Relaxed structures: Sb2Te3

In Sb2Te3, one Te atom in 21 (6-fold site) was replaced by P, Cl or As. All runs used one cell of 35 atoms, in which the atoms and the lattice relaxed.

P substituting for Te (6-fold site) in Sb2Te3 (R-3m), 1 in 21, relaxed in PBE+D3(BJ) (VASP):
{"group": "R-3", "cell": {"a": 11.21, "c": 29.961}, "sites": [["P", "3a", 0, 0, 0], ["Sb", "6c", 0, 0, 0.4016], ["Sb", "18f", 0.0442, 0.8215, 0.059], ["Sb", "18f", 0.0515, 0.8102, 0.2667], ["Te", "6c", 0, 0, 0.2096], ["Te", "18f", 0.0369, 0.7968, 0.4544], ["Te", "18f", 0.0472, 0.8117, 0.8788], ["Te", "18f", 0.0473, 0.8109, 0.6666]]}

Cl substituting for Te (6-fold site) in Sb2Te3 (R-3m), 1 in 21, relaxed in PBE+D3(BJ) (VASP):
{"group": "R-3", "cell": {"a": 11.361, "c": 29.748}, "sites": [["Cl", "3a", 0, 0, 0], ["Sb", "6c", 0, 0, 0.395], ["Sb", "18f", 0.0462, 0.2358, 0.2685], ["Sb", "18f", 0.0485, 0.2377, 0.0667], ["Te", "6c", 0, 0, 0.2108], ["Te", "18f", 0.0404, 0.2359, 0.454], ["Te", "18f", 0.0481, 0.2407, 0.8767], ["Te", "18f", 0.0483, 0.24, 0.667]]}

As substituting for Te (6-fold site) in Sb2Te3 (R-3m), 1 in 21, relaxed in PBE+D3(BJ) (VASP):
{"group": "R-3", "cell": {"a": 11.23, "c": 29.999}, "sites": [["As", "3a", 0, 0, 0], ["Sb", "6c", 0, 0, 0.401], ["Sb", "18f", 0.0453, 0.2265, 0.0607], ["Sb", "18f", 0.0503, 0.2403, 0.2671], ["Te", "6c", 0, 0, 0.21], ["Te", "18f", 0.0411, 0.2403, 0.4549], ["Te", "18f", 0.0472, 0.2367, 0.6666], ["Te", "18f", 0.0473, 0.2362, 0.8784]]}
